Relaxed structures: NaAgCl2

In NaAgCl2, every Cl atom was replaced by F or Br. Each began in the structure of NaAgCl2, and the atoms and the lattice relaxed within its symmetry.

NaAgCl2 (P3m1), relaxed in vdW-DF2 (SIESTA):
{"group": "P3m1", "cell": {"a": 4.092, "c": 19.814}, "sites": [["Ag", "1b", "1/3", "2/3", 0.6653], ["Ag", "1c", "2/3", "1/3", 0.3328], ["Ag", "1c", "2/3", "1/3", 0.835], ["Cl", "1a", 0, 0, 0.2473], ["Cl", "1a", 0, 0, 0.7501], ["Cl", "1b", "1/3", "2/3", 0.4182], ["Cl", "1b", "1/3", "2/3", 0.9205], ["Cl", "1c", "2/3", "1/3", 0.0839], ["Cl", "1c", "2/3", "1/3", 0.5799], ["Na", "1a", 0, 0, 0.0014], ["Na", "1a", 0, 0, 0.4992], ["Na", "1b", "1/3", "2/3", 0.1665]]}

NaAgF2 (P3m1), unstable to distortion according to a learned potential, relaxed in PBE (VASP):
{"group": "P3m1", "cell": {"a": 3.336, "c": 17.701}, "sites": [["Ag", "1b", "1/3", "2/3", 0.6617], ["Ag", "1c", "2/3", "1/3", 0.3287], ["Ag", "1c", "2/3", "1/3", 0.8429], ["F", "1a", 0, 0, 0.2361], ["F", "1a", 0, 0, 0.7523], ["F", "1b", "1/3", "2/3", 0.4212], ["F", "1b", "1/3", "2/3", 0.9356], ["F", "1c", "2/3", "1/3", 0.0858], ["F", "1c", "2/3", "1/3", 0.569], ["Na", "1a", 0, 0, 0.0093], ["Na", "1a", 0, 0, 0.4951], ["Na", "1b", "1/3", "2/3", 0.1623]]}

NaAgF2 (P3m1), unstable to distortion according to a learned potential, relaxed in vdW-DF2 (SIESTA):
{"group": "P3m1", "cell": {"a": 3.406, "c": 17.664}, "sites": [["Ag", "1b", "1/3", "2/3", 0.6607], ["Ag", "1c", "2/3", "1/3", 0.3281], ["Ag", "1c", "2/3", "1/3", 0.8444], ["F", "1a", 0, 0, 0.2345], ["F", "1a", 0, 0, 0.7525], ["F", "1b", "1/3", "2/3", 0.4216], ["F", "1b", "1/3", "2/3", 0.9381], ["F", "1c", "2/3", "1/3", 0.0864], ["F", "1c", "2/3", "1/3", 0.5669], ["Na", "1a", 0, 0, 0.0107], ["Na", "1a", 0, 0, 0.4942], ["Na", "1b", "1/3", "2/3", 0.162]]}

NaAgBr2 (P3m1), relaxed in PBE (VASP):
{"group": "P3m1", "cell": {"a": 4.225, "c": 20.295}, "sites": [["Ag", "1b", "1/3", "2/3", 0.6685], ["Ag", "1c", "2/3", "1/3", 0.3355], ["Ag", "1c", "2/3", "1/3", 0.8293], ["Br", "1a", 0, 0, 0.2554], ["Br", "1a", 0, 0, 0.7489], ["Br", "1b", "1/3", "2/3", 0.4155], ["Br", "1b", "1/3", "2/3", 0.9093], ["Br", "1c", "2/3", "1/3", 0.0823], ["Br", "1c", "2/3", "1/3", 0.5885], ["Na", "1a", 0, 0, 0.502], ["Na", "1a", 0, 0, 0.9958], ["Na", "1b", "1/3", "2/3", 0.1689]]}

NaAgBr2 (P3m1), relaxed in PBEsol (GPAW):
{"group": "P3m1", "cell": {"a": 4.138, "c": 19.761}, "sites": [["Ag", "1b", "1/3", "2/3", 0.6692], ["Ag", "1c", "2/3", "1/3", 0.3362], ["Ag", "1c", "2/3", "1/3", 0.8279], ["Br", "1a", 0, 0, 0.2573], ["Br", "1a", 0, 0, 0.7486], ["Br", "1b", "1/3", "2/3", 0.415], ["Br", "1b", "1/3", "2/3", 0.9066], ["Br", "1c", "2/3", "1/3", 0.082], ["Br", "1c", "2/3", "1/3", 0.5906], ["Na", "1a", 0, 0, 0.5028], ["Na", "1a", 0, 0, 0.9944], ["Na", "1b", "1/3", "2/3", 0.1695]]}

NaAgBr2 (P3m1), relaxed in vdW-DF2 (SIESTA):
{"group": "P3m1", "cell": {"a": 4.325, "c": 20.77}, "sites": [["Ag", "1b", "1/3", "2/3", 0.6663], ["Ag", "1c", "2/3", "1/3", 0.3338], ["Ag", "1c", "2/3", "1/3", 0.833], ["Br", "1a", 0, 0, 0.2505], ["Br", "1a", 0, 0, 0.7496], ["Br", "1b", "1/3", "2/3", 0.4171], ["Br", "1b", "1/3", "2/3", 0.9164], ["Br", "1c", "2/3", "1/3", 0.0834], ["Br", "1c", "2/3", "1/3", 0.583], ["Na", "1a", 0, 0, 0.5], ["Na", "1a", 0, 0, 0.9995], ["Na", "1b", "1/3", "2/3", 0.1674]]}

NaAgBr2 (P3m1), held on the lattice of NaAgCl2, relaxed in r2SCAN (VASP):
{"group": "P3m1", "cell": {"a": 3.959, "c": 19.094}, "sites": [["Ag", "1b", "1/3", "2/3", 0.6665], ["Ag", "1c", "2/3", "1/3", 0.3334], ["Ag", "1c", "2/3", "1/3", 0.8333], ["Br", "1a", 0, 0, 0.2499], ["Br", "1a", 0, 0, 0.7499], ["Br", "1b", "1/3", "2/3", 0.4169], ["Br", "1b", "1/3", "2/3", 0.9168], ["Br", "1c", "2/3", "1/3", 0.0834], ["Br", "1c", "2/3", "1/3", 0.583], ["Na", "1a", 0, 0, 0.5], ["Na", "1a", 0, 0, 0.9999], ["Na", "1b", "1/3", "2/3", 0.1669]]}

NaAgBr2 (P3m1), held on the lattice of NaAgCl2, relaxed in PBE (VASP):
{"group": "P3m1", "cell": {"a": 4.025, "c": 19.293}, "sites": [["Ag", "1b", "1/3", "2/3", 0.6668], ["Ag", "1c", "2/3", "1/3", 0.334], ["Ag", "1c", "2/3", "1/3", 0.8324], ["Br", "1a", 0, 0, 0.2517], ["Br", "1a", 0, 0, 0.7496], ["Br", "1b", "1/3", "2/3", 0.4164], ["Br", "1b", "1/3", "2/3", 0.9146], ["Br", "1c", "2/3", "1/3", 0.0831], ["Br", "1c", "2/3", "1/3", 0.5846], ["Na", "1a", 0, 0, 0.5005], ["Na", "1a", 0, 0, 0.9987], ["Na", "1b", "1/3", "2/3", 0.1675]]}

NaAgBr2 (P3m1), held on the lattice of NaAgCl2, relaxed in vdW-DF2 (SIESTA):
{"group": "P3m1", "cell": {"a": 4.092, "c": 19.811}, "sites": [["Ag", "1b", "1/3", "2/3", 0.6649], ["Ag", "1c", "2/3", "1/3", 0.3323], ["Ag", "1c", "2/3", "1/3", 0.8359], ["Br", "1a", 0, 0, 0.2469], ["Br", "1a", 0, 0, 0.7504], ["Br", "1b", "1/3", "2/3", 0.4176], ["Br", "1b", "1/3", "2/3", 0.9215], ["Br", "1c", "2/3", "1/3", 0.0843], ["Br", "1c", "2/3", "1/3", 0.5793], ["Na", "1a", 0, 0, 0.0024], ["Na", "1a", 0, 0, 0.4984], ["Na", "1b", "1/3", "2/3", 0.1662]]}
